BaSr3H6N2Se12 (P-6)

BaSr3H6N2Se12 was derived from Ba2H3NO6 (P-62m) by replacing O by Se, then replacing 75% of the Ba by Sr in an ordered pattern.

r2SCAN: meta-GGA DFT (our DFT code), gave the structure
PBE: plane-wave DFT (our DFT code), relaxed for itself
PET-MAD-S 1.6+D3(BJ): machine-learned potential, relaxed for itself

Computing times, on virtual CPUs of a shared Intel Xeon (Granite Rapids) server
Method | k-points | One run
r2SCAN (our DFT code) | 3×3×3 | 70 s on 2 CPUs
r2SCAN (GPAW) | 3×3×3 | not given
PBE (our DFT code) | 3×3×3 | 86 s on 1 CPU
PET-MAD-S 1.6+D3(BJ) | n/a | under 1 s on 1 CPU
One run is the wall time to compute the 24-atom cell from scratch, at fixed geometry with those k-points, plus any analysis of its bands, orbitals and charges, which differs between methods.

Band gap (eV): r2SCAN gives 0.19, PBE gives 0.05
Formation energy (eV/atom): r2SCAN gives −0.568, PBE gives −0.455, PET-MAD-S 1.6+D3(BJ) gives −0.581
Volume per atom (Å³): r2SCAN gives 22.67, PBE gives 23.10, PET-MAD-S 1.6+D3(BJ) gives 21.90

At 0 K, PBE finds it unstable, with imaginary vibration at the zone centre (down to 55i cm⁻¹).

data_BaSr3H6N2Se12
_symmetry_space_group_name_H-M 'P-6'
_symmetry_Int_Tables_number 174
_cell_length_a 8.417
_cell_length_b 8.417
_cell_length_c 8.869
_cell_angle_alpha 90
_cell_angle_beta 90
_cell_angle_gamma 120
loop_
_atom_site_label
_atom_site_fract_x
_atom_site_fract_y
_atom_site_fract_z
H1 0.004 0.302 0.2447
N1 0 0 0
N2 0 0 0.5
Se1 0.2183 0.2176 0
Se2 0.2153 0.2196 0.5
Se3 0.0063 0.4782 0.2447
Sr1 0.3333 0.6667 0
Sr2 0.3333 0.6667 0.5
Sr3 0.6667 0.3333 0
Ba1 0.6667 0.3333 0.5